Relaxed structures: Ag2O3

In Ag2O3, one Ag atom in 12 was replaced by In or Pb. All runs used one cell of 30 atoms, in which the atoms and the lattice relaxed.

Ag2O3 (Fdd2), relaxed in BLYP (SIESTA):
{"group": "Fdd2", "cell": {"a": 10.858, "b": 13.235, "c": 3.9}, "sites": [["Ag", "16b", 0.1163, 0.2026, 0.0025], ["O", "8a", 0, 0, 0.0793], ["O", "16b", 0.0153, 0.3325, 0.1182]]}

In substituting for Ag in Ag2O3 (Fdd2), 1 in 12, relaxed in r2SCAN (our DFT code):
30
Lattice="-5.2148 -0.0701 5.4789 5.3245 0.0277 5.5805 5.3296 6.5182 0.0268" pbc="T T T"
O 2.698 3.278 0.612
Ag 1.416 0.618 0.986
O 2.861 1.076 2.344
O 2.512 5.404 2.367
O 0.026 0.014 3.364
Ag -1.177 2.594 3.667
Ag 6.607 3.922 3.715
O -2.412 1.023 4.156
O 7.812 5.45 4.2
O 2.708 3.259 4.266
Ag 1.4 0.57 4.643
Ag 3.974 5.87 4.618
O 0.235 2.165 5.101
O 5.215 4.359 5.111
In 4.294 2.38 5.298
Ag 1.331 3.809 5.529
O 2.798 1.012 6.045
O 2.533 5.382 6.015
Ag 9.215 5.927 6.54
O -0.095 4.28 6.93
O 5.588 2.24 7.015
O 0.108 -0.01 7.096
Ag -1.153 2.604 7.352
Ag 6.626 3.883 7.447
O 2.774 3.182 7.964
Ag 4.015 5.862 8.297
Ag 1.48 0.585 8.362
O 0.256 2.187 8.837
O 5.197 4.314 8.84
O 0.038 0.165 10.789

In substituting for Ag in Ag2O3 (Fdd2), 1 in 12, relaxed in PBEsol (our DFT code):
30
Lattice="-5.1902 -0.0719 5.4914 5.2963 0.0256 5.5903 5.3031 6.4783 0.023" pbc="T T T"
O 2.685 3.258 0.611
Ag 1.41 0.617 0.987
O 2.837 1.071 2.355
O 2.507 5.366 2.371
O 0.021 0.017 3.37
Ag -1.17 2.572 3.671
Ag 6.575 3.897 3.716
O -2.409 1.015 4.169
O 7.781 5.414 4.209
O 2.691 3.254 4.266
Ag 3.95 5.829 4.622
Ag 1.392 0.565 4.651
O 0.223 2.15 5.113
O 5.199 4.335 5.117
In 4.269 2.36 5.301
Ag 1.318 3.788 5.537
O 2.527 5.345 6.029
O 2.767 1.002 6.062
Ag 9.166 5.885 6.546
O -0.085 4.251 6.944
O 5.551 2.222 7.037
O 0.104 -0.013 7.111
Ag -1.146 2.581 7.365
Ag 6.59 3.858 7.457
O 2.756 3.152 7.977
Ag 3.991 5.822 8.311
Ag 1.473 0.58 8.375
O 0.253 2.171 8.844
O 5.174 4.283 8.855
O 0.035 0.16 10.81

In substituting for Ag in Ag2O3 (Fdd2), 1 in 12, relaxed in BLYP (SIESTA):
30
Lattice="-5.4114 -0.0623 5.8026 5.4944 0.0308 5.8809 5.5105 6.6826 0.0207" pbc="T T T"
O 2.783 3.372 0.668
Ag 1.471 0.649 1.026
O 2.927 1.11 2.487
O 2.61 5.544 2.494
O 0.007 0.026 3.584
Ag -1.214 2.644 3.863
Ag 6.817 4.029 3.902
O -2.526 1.049 4.407
O 8.093 5.584 4.429
O 2.808 3.394 4.546
Ag 1.448 0.591 4.892
Ag 4.079 5.998 4.863
O 0.215 2.218 5.39
O 5.406 4.464 5.38
O 5.417 0.262 5.604
In 4.443 2.433 5.566
Ag 1.349 3.92 5.838
O 2.873 1.053 6.361
O 2.618 5.527 6.368
Ag 9.502 6.065 6.864
O -0.097 4.392 7.318
O 5.732 2.307 7.392
O 0.081 0.004 7.523
Ag -1.201 2.66 7.757
Ag 6.818 4 7.836
O 2.831 3.257 8.442
Ag 1.518 0.615 8.823
Ag 4.112 6.005 8.751
O 0.223 2.25 9.34
O 5.369 4.425 9.321

Pb substituting for Ag in Ag2O3 (Fdd2), 1 in 12, relaxed in r2SCAN (our DFT code):
30
Lattice="-5.2303 -0.077 5.4158 5.3904 0.0313 5.5628 5.3765 6.5915 0.0483" pbc="T T T"
O 2.717 3.33 0.61
Ag 1.435 0.621 0.997
O 2.916 1.067 2.327
O 2.542 5.456 2.389
O 0.038 0.012 3.322
Ag -1.174 2.625 3.648
Ag 6.689 3.981 3.684
O -2.403 1.029 4.123
O 2.761 3.255 4.215
O 7.877 5.528 4.186
Ag 1.411 0.578 4.609
Ag 4.023 5.939 4.597
O 0.26 2.196 5.062
O 5.282 4.417 5.102
O 5.307 0.261 5.289
Pb 4.342 2.416 5.316
Ag 1.361 3.851 5.488
O 2.82 0.994 6.035
O 2.567 5.433 5.961
Ag 9.313 5.975 6.526
O -0.077 4.311 6.864
O 5.68 2.28 7.025
O 0.167 -0.009 7.053
Ag -1.129 2.61 7.272
Ag 6.716 3.951 7.435
O 2.866 3.22 7.888
Ag 1.537 0.585 8.325
Ag 4.101 5.925 8.257
O 0.324 2.217 8.755
O 5.271 4.368 8.818

Pb substituting for Ag in Ag2O3 (Fdd2), 1 in 12, relaxed in PBEsol (our DFT code):
30
Lattice="-5.2038 -0.0809 5.4312 5.3593 0.0279 5.5749 5.3481 6.5484 0.042" pbc="T T T"
O 2.705 3.308 0.608
Ag 1.429 0.619 0.999
O 2.891 1.062 2.342
O 2.536 5.417 2.39
O 0.034 0.013 3.33
Ag -1.167 2.601 3.651
Ag 6.653 3.955 3.685
O -2.401 1.02 4.137
O 2.732 3.246 4.212
O 7.844 5.488 4.195
Ag 1.402 0.573 4.618
Ag 3.998 5.894 4.6
O 0.246 2.179 5.077
O 5.269 4.395 5.11
Pb 4.316 2.394 5.318
Ag 1.349 3.826 5.496
O 2.562 5.391 5.977
O 2.785 0.979 6.054
Ag 9.26 5.928 6.532
O -0.069 4.277 6.882
O 0.159 -0.013 7.071
O 5.644 2.257 7.058
Ag -1.121 2.582 7.286
Ag 6.679 3.92 7.447
O 2.846 3.186 7.905
Ag 1.527 0.578 8.341
Ag 4.075 5.88 8.273
O 0.321 2.2 8.761
O 5.246 4.332 8.835
O 0.079 0.171 10.733

Pb substituting for Ag in Ag2O3 (Fdd2), 1 in 12, relaxed in BLYP (SIESTA):
30
Lattice="-5.428 -0.0735 5.7834 5.5491 0.0273 5.897 5.5508 6.7407 0.0301" pbc="T T T"
O 2.799 3.415 0.677
Ag 1.494 0.646 1.042
O 2.977 1.095 2.484
O 2.636 5.585 2.521
O 0.015 0.018 3.572
Ag -1.215 2.671 3.866
Ag 6.883 4.084 3.889
O -2.527 1.058 4.399
O 8.151 5.65 4.431
O 2.81 3.368 4.495
Ag 1.452 0.598 4.889
Ag 4.117 6.06 4.861
O 0.222 2.241 5.386
O 5.477 4.533 5.401
Pb 4.483 2.456 5.6
Ag 1.366 3.95 5.822
O 2.652 5.558 6.339
O 2.872 1.012 6.404
Ag 9.582 6.082 6.878
O -0.081 4.402 7.294
O 0.124 0.001 7.537
O 5.817 2.321 7.467
Ag -1.177 2.646 7.719
Ag 6.9 4.041 7.877
O 2.906 3.293 8.43
Ag 1.567 0.609 8.837
Ag 4.185 6.047 8.761
O 0.287 2.274 9.302
O 5.432 4.461 9.349
O 0.048 0.176 11.406
